Relaxed structures: TiIrCoAl

In TiIrCoAl, one Ir atom in 8 was replaced by Ni or Cu. All runs used one cell of 32 atoms, in which the atoms and the lattice relaxed.

TiIrCoAl (P4mm), relaxed in r2SCAN:
{"group": "P4mm", "cell": {"a": 3.017, "c": 5.799}, "sites": [["Al", "1a", 0, 0, 0.0131], ["Co", "1b", 0.5, 0.5, 0.2523], ["Ir", "1b", 0.5, 0.5, 0.7527], ["Ti", "1a", 0, 0, 0.4819]]}

Ni substituting for Ir in TiIrCoAl (P4mm), 1 in 8, relaxed in r2SCAN:
{"group": "I4mm", "cell": {"a": 8.496, "c": 11.622}, "sites": [["Al", "8d", 0, 0.2457, 0.5042], ["Al", "8d", 0, 0.2507, 0.0065], ["Co", "2a", 0, 0, 0.1262], ["Co", "2a", 0, 0, 0.6305], ["Co", "4b", 0, 0.5, 0.1257], ["Co", "8c", 0.2483, 0.2483, 0.6243], ["Ir", "2a", 0, 0, 0.8785], ["Ir", "4b", 0, 0.5, 0.3756], ["Ir", "8c", 0.2497, 0.2497, 0.3745], ["Ni", "2a", 0, 0, 0.3889], ["Ti", "8d", 0, 0.243, 0.2431], ["Ti", "8d", 0, 0.2501, 0.7407]]}

Ni substituting for Ir in TiIrCoAl (P4mm), 1 in 8, relaxed in PBEsol:
{"group": "I4mm", "cell": {"a": 8.474, "c": 11.562}, "sites": [["Al", "8d", 0, 0.2452, 0.504], ["Al", "8d", 0, 0.2506, 0.0069], ["Co", "2a", 0, 0, 0.1278], ["Co", "2a", 0, 0, 0.6299], ["Co", "4b", 0, 0.5, 0.1263], ["Co", "8c", 0.2484, 0.2484, 0.6249], ["Ir", "2a", 0, 0, 0.8785], ["Ir", "4b", 0, 0.5, 0.3757], ["Ir", "8c", 0.25, 0.25, 0.8746], ["Ni", "2a", 0, 0, 0.3843], ["Ti", "8d", 0, 0.2444, 0.243], ["Ti", "8d", 0, 0.25, 0.7404]]}

Cu substituting for Ir in TiIrCoAl (P4mm), 1 in 8, relaxed in r2SCAN:
{"group": "I4mm", "cell": {"a": 8.512, "c": 11.628}, "sites": [["Al", "8d", 0, 0.2493, 0.5051], ["Al", "8d", 0, 0.2504, 0.0061], ["Co", "2a", 0, 0, 0.1273], ["Co", "2a", 0, 0, 0.6305], ["Co", "4b", 0, 0.5, 0.1264], ["Co", "8c", 0.2473, 0.2473, 0.624], ["Cu", "2a", 0, 0, 0.3913], ["Ir", "2a", 0, 0, 0.8785], ["Ir", "4b", 0, 0.5, 0.3755], ["Ir", "8c", 0.2494, 0.2494, 0.3741], ["Ti", "8d", 0, 0.2439, 0.242], ["Ti", "8d", 0, 0.2498, 0.7409]]}

Cu substituting for Ir in TiIrCoAl (P4mm), 1 in 8, relaxed in PBEsol:
{"group": "I4mm", "cell": {"a": 8.481, "c": 11.587}, "sites": [["Al", "8d", 0, 0.2488, 0.5051], ["Al", "8d", 0, 0.2505, 0.0063], ["Co", "2a", 0, 0, 0.1273], ["Co", "2a", 0, 0, 0.6307], ["Co", "4b", 0, 0.5, 0.1269], ["Co", "8c", 0.2478, 0.2478, 0.6246], ["Cu", "2a", 0, 0, 0.3893], ["Ir", "2a", 0, 0, 0.8782], ["Ir", "4b", 0, 0.5, 0.3753], ["Ir", "8c", 0.2496, 0.2496, 0.3741], ["Ti", "8d", 0, 0.2445, 0.2418], ["Ti", "8d", 0, 0.2497, 0.7407]]}
